Relaxed structures: TiNb3

In TiNb3, one Ti atom in 8 was replaced by Sc or Zr. All runs used one cell of 32 atoms, in which the atoms and the lattice relaxed.

TiNb3 (Fm-3m), relaxed in HSE06:
{"group": "Fm-3m", "cell": {"a": 6.556}, "sites": [["Nb", "4b", 0, 0, 0.5], ["Nb", "8c", 0.25, 0.25, 0.25], ["Ti", "4a", 0, 0, 0]]}

Sc substituting for Ti in TiNb3 (Fm-3m), 1 in 8, relaxed in r2SCAN:
{"group": "Fm-3m", "cell": {"a": 13.182}, "sites": [["Nb", "8c", 0.25, 0.25, 0.25], ["Nb", "24e", 0, 0, 0.2501], ["Nb", "32f", 0.1249, 0.1249, 0.3751], ["Nb", "32f", 0.1279, 0.1279, 0.1279], ["Sc", "4a", 0, 0, 0], ["Ti", "4b", 0, 0, 0.5], ["Ti", "24d", 0, 0.25, 0.25]]}

Sc substituting for Ti in TiNb3 (Fm-3m), 1 in 8, relaxed in PBEsol:
{"group": "Fm-3m", "cell": {"a": 13.045}, "sites": [["Nb", "8c", 0.25, 0.25, 0.25], ["Nb", "24e", 0, 0, 0.25], ["Nb", "32f", 0.1246, 0.1246, 0.3754], ["Nb", "32f", 0.1277, 0.1277, 0.1277], ["Sc", "4a", 0, 0, 0], ["Ti", "4b", 0, 0, 0.5], ["Ti", "24d", 0, 0.25, 0.25]]}

Sc substituting for Ti in TiNb3 (Fm-3m), 1 in 8, relaxed in HSE06:
{"group": "Fm-3m", "cell": {"a": 13.156}, "sites": [["Nb", "8c", 0.25, 0.25, 0.25], ["Nb", "24e", 0, 0, 0.25], ["Nb", "32f", 0.1257, 0.1257, 0.3743], ["Nb", "32f", 0.129, 0.129, 0.129], ["Sc", "4a", 0, 0, 0], ["Ti", "4b", 0, 0, 0.5], ["Ti", "24d", 0, 0.25, 0.25]]}

Zr substituting for Ti in TiNb3 (Fm-3m), 1 in 8, relaxed in r2SCAN:
{"group": "Fm-3m", "cell": {"a": 13.184}, "sites": [["Nb", "8c", 0.25, 0.25, 0.25], ["Nb", "24e", 0, 0, 0.2527], ["Nb", "32f", 0.1251, 0.1251, 0.3749], ["Nb", "32f", 0.1268, 0.1268, 0.1268], ["Ti", "4b", 0, 0, 0.5], ["Ti", "24d", 0, 0.25, 0.25], ["Zr", "4a", 0, 0, 0]]}

Zr substituting for Ti in TiNb3 (Fm-3m), 1 in 8, relaxed in PBEsol:
{"group": "Fm-3m", "cell": {"a": 13.048}, "sites": [["Nb", "8c", 0.25, 0.25, 0.25], ["Nb", "24e", 0, 0, 0.2525], ["Nb", "32f", 0.125, 0.125, 0.375], ["Nb", "32f", 0.1267, 0.1267, 0.1267], ["Ti", "4b", 0, 0, 0.5], ["Ti", "24d", 0, 0.25, 0.25], ["Zr", "4a", 0, 0, 0]]}

Zr substituting for Ti in TiNb3 (Fm-3m), 1 in 8, relaxed in HSE06:
{"group": "Fm-3m", "cell": {"a": 13.149}, "sites": [["Nb", "8c", 0.25, 0.25, 0.25], ["Nb", "24e", 0, 0, 0.2544], ["Nb", "32f", 0.1258, 0.1258, 0.3742], ["Nb", "32f", 0.1265, 0.1265, 0.1265], ["Ti", "4b", 0, 0, 0.5], ["Ti", "24d", 0, 0.25, 0.25], ["Zr", "4a", 0, 0, 0]]}
